Relaxed structures: NiCdO4

In NiCdO4 at 9 GPa, every Ni atom was replaced by Mn or Fe. Each began in the structure of NiCdO4, and the atoms and the lattice relaxed at 9 GPa within its symmetry.

MnCdO4 (Imma), at 9 GPa, spin-polarized, relaxed in PBEsol (VASP):
{"group": "Imma", "cell": {"a": 5.19, "b": 5.842, "c": 9.661}, "sites": [["Cd", "4a", 0, 0, 0], ["Mn", "4c", 0.25, 0.25, 0.25], ["O", "8h", 0, 0.0317, 0.2136], ["O", "8i", 0.1387, 0.25, 0.4383]]}

FeCdO4 (Imma), at 9 GPa, spin-polarized, relaxed in PBEsol (VASP):
{"group": "Imma", "cell": {"a": 5.109, "b": 5.837, "c": 9.695}, "sites": [["Cd", "4a", 0, 0, 0], ["Fe", "4c", 0.25, 0.25, 0.25], ["O", "8h", 0, 0.0316, 0.213], ["O", "8i", 0.1405, 0.25, 0.4331]]}
